Relaxed structures: GaN

In GaN, one N atom in 18 was replaced by C or Si. All runs used one cell of 36 atoms, in which the atoms and the lattice relaxed.

C substituting for N in GaN (P63mc), 1 in 18, spin-polarized, relaxed in PBE (Quantum ESPRESSO):
{"group": "R3m", "cell": {"a": 9.671, "c": 15.819}, "sites": [["C", "3a", 0, 0, 0.4018], ["Ga", "3a", 0, 0, 0.2774], ["Ga", "3a", 0, 0, 0.6106], ["Ga", "3a", 0, 0, 0.9443], ["Ga", "9b", 0.1106, 0.5553, 0.7769], ["Ga", "9b", 0.1109, 0.2217, 0.7779], ["Ga", "9b", 0.111, 0.2219, 0.4454], ["Ga", "18c", 0.0004, 0.3327, 0.2777], ["N", "3a", 0, 0, 0.0692], ["N", "3a", 0, 0, 0.7365], ["N", "9b", 0.1096, 0.5548, 0.2376], ["N", "9b", 0.1098, 0.5549, 0.9012], ["N", "9b", 0.111, 0.5555, 0.5698], ["N", "18c", 0.0005, 0.3346, 0.4029]]}

Si substituting for N in GaN (P63mc), 1 in 18, spin-polarized, relaxed in PBE (Quantum ESPRESSO):
{"group": "R3m", "cell": {"a": 9.773, "c": 16.056}, "sites": [["Ga", "3a", 0, 0, 0.258], ["Ga", "3a", 0, 0, 0.6103], ["Ga", "3a", 0, 0, 0.9449], ["Ga", "9b", 0.0862, 0.5431, 0.1196], ["Ga", "9b", 0.1071, 0.5536, 0.7742], ["Ga", "9b", 0.1107, 0.2214, 0.7784], ["Ga", "18c", 0.0006, 0.3308, 0.2788], ["N", "3a", 0, 0, 0.0694], ["N", "3a", 0, 0, 0.737], ["N", "9b", 0.1038, 0.5519, 0.8963], ["N", "9b", 0.1057, 0.5529, 0.2419], ["N", "9b", 0.1104, 0.5552, 0.5706], ["N", "18c", 0.002, 0.3387, 0.4028], ["Si", "3a", 0, 0, 0.3981]]}
